Relaxed structures: Rb2SiS3

In Rb2SiS3, one Si atom in 6 was replaced by B, Ge or Sn. All runs used one cell of 36 atoms, in which the atoms and the lattice relaxed.

Rb2SiS3 (C2/m), relaxed in r2SCAN+D3(BJ)-ATM:
{"group": "C2/m", "cell": {"a": 13.202, "b": 6.837, "c": 9.514, "beta": 125.16}, "sites": [["Rb", "4i", 0.0805, 0, 0.3616], ["Rb", "4i", 0.1962, 0.5, 0.8126], ["S", "4g", 0, 0.2634, 0], ["S", "4i", 0.1115, 0.5, 0.3932], ["S", "4i", 0.2113, 0, 0.7777], ["Si", "4i", 0.1156, 0.5, 0.1789]]}

B substituting for Si in Rb2SiS3 (C2/m), 1 in 6, spin-polarized, relaxed in HSE06:
36
Lattice="-5.5441 0 7.9773 7.7698 0 7.9375 -6.657 10.34 0.0199" pbc="T T T"
S -4.05 6.94 1.765
Rb -0.938 0 2.753
S -0.683 3.421 3.021
S -4.86 3.471 4.887
Rb 1.983 3.399 5.042
Rb -4.674 6.941 5.062
S 1.422 0 5.161
S -1.166 0 6.081
S -1.474 6.894 6.215
Rb 4.631 0 6.476
Rb -1.908 3.454 6.481
Rb -8.565 6.886 6.501
Si 0.581 6.892 6.544
Si -6.076 3.448 6.564
B 0.571 0 6.843
S -5.503 1.826 7.928
S 1.144 5.292 7.943
S 1.154 8.514 7.908
S 0.979 1.522 8.005
S -5.513 5.048 7.963
S -5.678 8.818 8.025
Rb -2.25 0 9.269
Si -4.981 3.425 9.343
Si 1.676 6.914 9.323
Si 1.614 0 9.42
Rb 4.124 3.455 9.409
Rb -2.532 6.885 9.429
S 3.685 0 9.712
S -2.937 3.4 9.723
Rb 0.192 3.447 10.888
Rb -6.465 6.893 10.908
S 0.43 6.919 10.978
S 0.469 0 11.163
S -3.747 6.869 12.844
Rb 3.231 0 12.978
S -0.361 3.446 14.172

B substituting for Si in Rb2SiS3 (C2/m), 1 in 6, spin-polarized, relaxed in PBEsol:
36
Lattice="-5.4122 0 7.824 7.6637 0 7.8397 -6.538 10.1526 -0.0079" pbc="T T T"
S -3.932 6.811 1.735
Rb -0.899 0 2.692
S -0.694 3.358 3.022
S -4.717 3.411 4.731
S 1.438 0 5.037
Rb 1.966 3.337 4.981
Rb -4.572 6.815 4.973
S -1.155 0 5.964
S -1.462 6.768 6.091
Rb 4.572 0 6.382
Si -5.94 3.388 6.409
Rb -1.844 3.389 6.368
Rb -8.382 6.763 6.36
Si 0.598 6.765 6.417
B 0.585 0 6.719
S -5.366 1.755 7.772
S -5.383 5.002 7.81
S 1.155 5.151 7.817
S 1.171 8.398 7.78
S 0.986 1.53 7.876
S -5.552 8.623 7.868
Rb -2.178 0 9.118
Si -4.855 3.366 9.19
Si 1.683 6.787 9.198
Si 1.624 0 9.295
Rb 4.08 3.395 9.27
Rb -2.458 6.758 9.263
S 3.698 0 9.578
S -2.806 3.341 9.567
Rb 0.241 3.386 10.698
Rb -6.297 6.766 10.69
S 0.432 6.795 10.854
S 0.479 0 11.042
S -3.592 6.742 12.562
Rb 3.245 0 12.793
S -0.336 3.385 13.923

B substituting for Si in Rb2SiS3 (C2/m), 1 in 6, spin-polarized, relaxed in r2SCAN:
36
Lattice="-5.4387 0 7.8732 7.7193 0 7.9015 -6.579 10.3019 -0.0142" pbc="T T T"
S -3.982 6.907 1.742
Rb -0.904 0 2.702
S -0.695 3.409 3.029
S -4.745 3.459 4.779
Rb 1.986 3.391 5.04
Rb -4.593 6.911 5.026
S 1.475 0 5.072
S -1.144 0 6.015
S -1.442 6.869 6.134
Rb 4.641 0 6.427
Rb -1.813 3.44 6.404
Rb -8.392 6.862 6.39
Si -5.968 3.436 6.451
Si 0.611 6.866 6.466
B 0.606 0 6.751
S -5.398 1.81 7.825
S 1.181 8.492 7.84
S 1.016 1.53 7.926
S -5.414 5.043 7.86
S 1.165 5.258 7.874
S -5.563 8.772 7.911
Rb -2.238 0 9.199
Si -4.885 3.416 9.25
Si 1.641 0 9.348
Rb 4.081 3.44 9.345
Rb -2.498 6.862 9.331
Si 1.694 6.886 9.264
S 3.709 0 9.646
S -2.842 3.394 9.63
Rb -6.328 6.867 10.736
Rb 0.251 3.435 10.751
S 0.445 6.893 10.916
S 0.493 0 11.089
S -3.605 6.843 12.667
Rb 3.278 0 12.901
S -0.302 3.433 14.021

B substituting for Si in Rb2SiS3 (C2/m), 1 in 6, spin-polarized, relaxed in r2SCAN+D3(BJ)-ATM:
36
Lattice="-5.3555 0 7.7992 7.6607 0 7.8682 -6.5081 10.2183 -0.0345" pbc="T T T"
S -3.922 6.848 1.721
Rb -0.885 0 2.68
S -0.702 3.382 3.025
S -4.658 3.431 4.71
S 1.491 0 5.014
Rb 1.98 3.364 5.013
Rb -4.528 6.855 4.978
S -1.121 0 5.969
S -1.423 6.812 6.08
Rb -8.269 6.809 6.32
Rb 4.615 0 6.398
Si -5.882 3.409 6.377
Rb -1.761 3.409 6.354
Si 0.626 6.809 6.412
B 0.629 0 6.696
S -5.315 1.785 7.751
S -5.334 5.016 7.786
S 1.174 5.202 7.821
S 1.193 8.434 7.785
S -5.468 8.689 7.834
S 1.04 1.53 7.868
Rb -2.217 0 9.145
Si -4.809 3.39 9.175
Si 1.699 6.828 9.209
Si 1.655 0 9.292
Rb 4.05 3.412 9.285
Rb -2.458 6.806 9.25
S 3.718 0 9.593
S -2.769 3.37 9.555
Rb -6.224 6.81 10.635
Rb 0.284 3.408 10.669
S 0.451 6.836 10.858
S 0.505 0 11.028
S -3.505 6.787 12.544
Rb 3.295 0 12.824
S -0.271 3.406 13.913

Ge substituting for Si in Rb2SiS3 (C2/m), 1 in 6, relaxed in HSE06:
36
Lattice="-5.6635 0 7.9504 7.8684 0 7.863 -6.7659 10.4004 0.0437" pbc="T T T"
S -4.155 6.926 1.764
Rb -0.962 0 2.877
S -0.662 3.464 3.065
S 1.838 0 4.746
S -5.008 3.469 4.893
Rb 2.066 3.48 4.996
Rb -4.7 6.92 5.039
S -1.589 0 6.154
S -1.516 6.939 6.189
Rb 4.756 0 6.422
Rb -2.032 3.48 6.446
Ge 0.55 0 6.475
Rb -8.798 6.921 6.49
Si 0.538 6.933 6.526
Si -6.228 3.467 6.57
S 1.152 1.643 7.947
S 1.094 5.322 7.91
S 1.103 8.545 7.909
S -5.663 1.856 7.953
S -5.672 5.078 7.953
S -5.614 8.757 7.991
Si 1.68 0 9.311
Si -5.106 3.469 9.337
Si 1.659 6.932 9.294
Rb -2.547 0 9.402
Rb 4.219 3.462 9.373
Rb -2.547 6.939 9.417
S 3.732 0 9.663
S -3.052 3.475 9.671
Rb 0.14 3.466 10.818
Rb -6.626 6.934 10.861
S 0.435 0 10.97
S 0.441 6.936 10.972
S -3.906 6.931 12.799
Rb 3.128 0 12.913
S -0.413 3.461 14.096

Ge substituting for Si in Rb2SiS3 (C2/m), 1 in 6, relaxed in PBEsol:
36
Lattice="-5.5343 0 7.7989 7.7621 0 7.7651 -6.6482 10.208 0.0169" pbc="T T T"
S -4.035 6.8 1.733
Rb -0.927 0 2.814
S -0.67 3.399 3.068
S 1.861 0 4.619
S -4.871 3.405 4.739
Rb 2.046 3.413 4.937
Rb -4.602 6.795 4.954
S -1.58 0 6.029
S -1.505 6.811 6.072
Ge 0.563 0 6.346
Rb 4.705 0 6.334
Rb -1.962 3.415 6.329
Rb -8.611 6.793 6.346
Si -6.094 3.403 6.42
Si 0.554 6.805 6.403
S 1.16 1.656 7.822
S -5.532 1.778 7.801
S -5.542 5.026 7.803
S 1.106 5.182 7.786
S 1.116 8.429 7.784
S -5.488 8.552 7.839
Rb -2.469 0 9.23
Si 1.685 0 9.184
Si -4.98 3.403 9.186
Rb 4.173 3.398 9.242
Si 1.668 6.804 9.169
Rb -2.476 6.81 9.259
S 3.741 0 9.532
S -2.921 3.408 9.515
Rb 0.18 3.403 10.632
Rb -6.468 6.804 10.649
S 0.435 0 10.846
S 0.444 6.809 10.85
S -3.757 6.803 12.521
Rb 3.116 0 12.724
S -0.391 3.397 13.854

Ge substituting for Si in Rb2SiS3 (C2/m), 1 in 6, relaxed in r2SCAN:
36
Lattice="-5.5648 0 7.8661 7.8072 0 7.8335 -6.686 10.3549 0.0163" pbc="T T T"
S -4.081 6.898 1.748
Rb -0.935 0 2.819
S -0.671 3.448 3.071
S 1.869 0 4.684
S -4.898 3.454 4.804
Rb 2.062 3.462 4.999
Rb -4.624 6.893 5.015
S -1.564 0 6.078
S -1.488 6.909 6.125
Ge 0.572 0 6.404
Rb 4.771 0 6.388
Rb -1.932 3.463 6.384
Rb -8.618 6.892 6.4
Si -6.122 3.452 6.478
Si 0.564 6.903 6.462
S 1.161 1.649 7.889
S -5.562 1.834 7.869
S -5.572 5.069 7.871
S 1.114 5.286 7.855
S 1.124 8.521 7.852
S -5.525 8.706 7.905
Si 1.674 6.903 9.247
Rb -2.517 0 9.306
Si 1.686 0 9.261
Rb 4.16 3.448 9.325
Si -5.012 3.452 9.263
Rb -2.526 6.907 9.341
S 3.737 0 9.613
S -2.959 3.457 9.597
Rb 0.18 3.454 10.707
Rb -6.506 6.901 10.723
S 0.439 0 10.918
S 0.45 6.907 10.921
S -3.777 6.9 12.653
Rb 3.136 0 12.853
S -0.367 3.446 13.975

Ge substituting for Si in Rb2SiS3 (C2/m), 1 in 6, relaxed in r2SCAN+D3(BJ)-ATM:
36
Lattice="-5.4869 0 7.7943 7.7444 0 7.795 -6.6157 10.2658 -0.0003" pbc="T T T"
S -4.016 6.839 1.729
Rb -0.919 0 2.79
S -0.674 3.417 3.068
S 1.882 0 4.634
S -4.815 3.425 4.737
Rb 2.056 3.431 4.974
Rb -4.559 6.835 4.973
S -1.551 0 6.021
S -1.472 6.85 6.075
Ge 0.581 0 6.347
Rb -1.877 3.433 6.332
Rb -8.493 6.833 6.332
Rb 4.754 0 6.352
Si -6.037 3.422 6.409
Si 0.578 6.843 6.409
S 1.162 1.648 7.833
S -5.482 1.805 7.797
S -5.492 5.038 7.801
S 1.124 5.227 7.801
S 1.134 8.461 7.797
S -5.454 8.618 7.832
Rb -2.482 0 9.223
Si 1.684 0 9.202
Si -4.937 3.422 9.191
Si 1.678 6.844 9.191
Rb 4.123 3.419 9.268
Rb -2.492 6.847 9.268
S -2.888 3.427 9.524
S 3.732 0 9.551
Rb 0.201 3.425 10.626
Rb -6.414 6.841 10.626
S 0.439 0 10.858
S 0.455 6.849 10.862
S -3.686 6.841 12.531
Rb 3.132 0 12.769
S -0.343 3.416 13.87

Sn substituting for Si in Rb2SiS3 (C2/m), 1 in 6, relaxed in HSE06:
36
Lattice="-5.7012 0 7.9924 7.9264 0 7.9083 -6.8138 10.4204 0.0421" pbc="T T T"
S -4.205 6.918 1.743
Rb -0.965 0 2.86
S -0.651 3.47 3.078
S 1.982 0 4.613
S -5.076 3.479 4.931
Rb 2.1 3.52 4.985
Rb -4.714 6.9 5.027
S -1.73 0 6.158
S -1.533 6.963 6.231
Sn 0.58 0 6.469
Rb 4.795 0 6.49
Rb -2.103 3.511 6.468
Rb -8.917 6.909 6.51
Si -6.292 3.475 6.613
Si 0.521 6.945 6.571
S -5.716 1.868 7.998
S -5.742 5.087 7.995
S 1.071 5.333 7.952
S 1.097 8.552 7.956
S 1.281 1.701 8.089
S -5.532 8.72 8.131
Si 1.663 6.937 9.335
Rb -2.559 0 9.438
Si 1.753 0 9.413
Si -5.15 3.484 9.377
Rb 4.267 3.455 9.432
Rb -2.546 6.965 9.474
S -3.092 3.503 9.693
S 3.8 0 9.788
Rb 0.136 3.466 10.888
Rb -6.678 6.954 10.93
S 0.453 0 11.029
S 0.462 6.95 11.028
S -3.963 6.941 12.882
Rb 3.097 0 13.006
S -0.421 3.457 14.181

Sn substituting for Si in Rb2SiS3 (C2/m), 1 in 6, relaxed in PBEsol:
36
Lattice="-5.5722 0 7.8413 7.8181 0 7.8093 -6.6951 10.2235 0.016" pbc="T T T"
S -4.082 6.791 1.712
Rb -0.921 0 2.801
S -0.655 3.403 3.082
S 2.011 0 4.489
S -4.943 3.411 4.777
Rb 2.079 3.448 4.931
Rb -4.616 6.775 4.947
S -1.72 0 6.026
S -1.525 6.833 6.117
Sn 0.595 0 6.339
Rb -2.033 3.444 6.345
Rb 4.737 0 6.409
Rb -8.728 6.779 6.361
Si 0.535 6.815 6.448
Si -6.161 3.409 6.464
S -5.585 1.789 7.847
S -5.612 5.032 7.845
S 1.084 5.191 7.829
S 1.11 8.435 7.831
S 1.294 1.714 7.961
S -5.401 8.51 7.977
Rb -2.475 0 9.245
Si -5.022 3.416 9.226
Si 1.673 6.807 9.21
Si 1.756 0 9.284
Rb 4.222 3.391 9.306
Rb -2.473 6.833 9.322
S -2.959 3.432 9.537
S 3.807 0 9.661
Rb 0.167 3.404 10.704
Rb -6.529 6.82 10.72
S 0.444 0 10.898
S 0.468 6.821 10.907
S -3.82 6.812 12.602
Rb 3.071 0 12.816
S -0.403 3.39 13.942

Sn substituting for Si in Rb2SiS3 (C2/m), 1 in 6, relaxed in r2SCAN:
36
Lattice="-5.6031 0 7.903 7.8652 0 7.8734 -6.7342 10.3756 0.0148" pbc="T T T"
S -4.125 6.892 1.729
Rb -0.932 0 2.797
S -0.655 3.451 3.087
S 2.023 0 4.542
S -4.97 3.465 4.837
Rb 2.1 3.498 4.996
Rb -4.634 6.877 5.011
S -1.711 0 6.058
S -1.505 6.934 6.171
Sn 0.6 0 6.383
Rb -2 3.493 6.396
Rb -8.734 6.883 6.411
Rb 4.807 0 6.453
Si -6.184 3.46 6.52
Si 0.55 6.915 6.505
S -5.609 1.846 7.91
S -5.637 5.077 7.91
S 1.097 5.299 7.895
S 1.125 8.529 7.895
S 1.282 1.707 8.021
S -5.453 8.668 8.035
Rb -2.521 0 9.308
Si -5.051 3.466 9.3
Si 1.683 6.909 9.285
Si 1.75 0 9.352
Rb 4.209 3.444 9.39
Rb -2.525 6.932 9.405
S -2.994 3.483 9.617
S 3.796 0 9.728
Rb 0.165 3.458 10.775
Rb -6.569 6.917 10.789
S 0.446 0 10.965
S 0.477 6.924 10.975
S -3.838 6.911 12.726
Rb 3.087 0 12.933
S -0.374 3.442 14.059

Sn substituting for Si in Rb2SiS3 (C2/m), 1 in 6, relaxed in r2SCAN+D3(BJ)-ATM:
36
Lattice="-5.525 0 7.8298 7.7987 0 7.8311 -6.6619 10.2863 -0.0006" pbc="T T T"
S -4.055 6.835 1.714
Rb -0.918 0 2.762
S -0.654 3.419 3.085
S 2.036 0 4.489
S -4.885 3.435 4.77
Rb 2.096 3.465 4.975
Rb -4.565 6.822 4.975
S -1.703 0 5.986
S -1.487 6.875 6.124
Sn 0.602 0 6.316
Rb -1.939 3.46 6.344
Rb -8.601 6.826 6.343
Rb 4.788 0 6.413
Si -6.096 3.431 6.451
Si 0.566 6.856 6.452
S -5.523 1.816 7.838
S -5.552 5.046 7.84
S 1.109 5.241 7.841
S 1.139 8.47 7.838
S 1.266 1.707 7.957
S -5.396 8.579 7.957
Rb -2.485 0 9.207
Si -4.971 3.435 9.229
Si 1.691 6.851 9.229
Si 1.735 0 9.285
Rb 4.169 3.416 9.336
Rb -2.493 6.87 9.335
S -2.918 3.451 9.544
S 3.779 0 9.656
Rb 0.181 3.432 10.693
Rb -6.481 6.854 10.693
S 0.434 0 10.899
S 0.483 6.868 10.916
S -3.748 6.851 12.6
Rb 3.068 0 12.839
S -0.35 3.411 13.955
